Relaxed structures: Au2HgGeS4

In Au2HgGeS4, a fraction x of the Hg atoms was replaced by Zn. Every composition used one cell of 16 atoms with 2 of these sites, and the atoms and the lattice relaxed.

Au2HgGeS4 (Pmn21), relaxed in r2SCAN (VASP):
{"group": "Pmn2_1", "cell": {"a": 7.829, "b": 7.145, "c": 6.748}, "sites": [["Au", "4b", 0.1983, 0.7475, 0.0651], ["Ge", "2a", 0, 0.3127, 0.985], ["Hg", "2a", 0, 0.624, 0.4352], ["S", "2a", 0, 0.2918, 0.3129], ["S", "2a", 0, 0.6038, 0.8471], ["S", "4b", 0.23, 0.1521, 0.8821]]}

Au2HgGeS4 (Pmn21), relaxed in PBEsol (VASP):
{"group": "Pmn2_1", "cell": {"a": 7.736, "b": 6.99, "c": 6.597}, "sites": [["Au", "4b", 0.2042, 0.7615, 0.0551], ["Ge", "2a", 0, 0.3118, 0.9914], ["Hg", "2a", 0, 0.6393, 0.4276], ["S", "2a", 0, 0.2935, 0.3299], ["S", "2a", 0, 0.6055, 0.8445], ["S", "4b", 0.2301, 0.1408, 0.8856]]}

Au4ZnHgGe2S8 (Pm), unstable to distortion according to a learned potential, relaxed in PBEsol (VASP):
{"group": "Pm", "cell": {"a": 6.492, "b": 7.598, "c": 6.987, "beta": 90.47}, "sites": [["Au", "2c", 0.446, 0.2861, 0.7664], ["Au", "2c", 0.948, 0.1963, 0.2421], ["Ge", "1a", 0.0097, 0, 0.6807], ["Ge", "1b", 0.5053, 0.5, 0.3177], ["Hg", "1b", 0.0709, 0.5, 0.6396], ["S", "1a", 0.1815, 0, 0.399], ["S", "1a", 0.6638, 0, 0.6674], ["S", "1b", 0.1621, 0.5, 0.2931], ["S", "1b", 0.6531, 0.5, 0.611], ["S", "2c", 0.1072, 0.23, 0.8623], ["S", "2c", 0.6075, 0.2584, 0.1522], ["Zn", "1a", 0.587, 0, 0.3455]]}
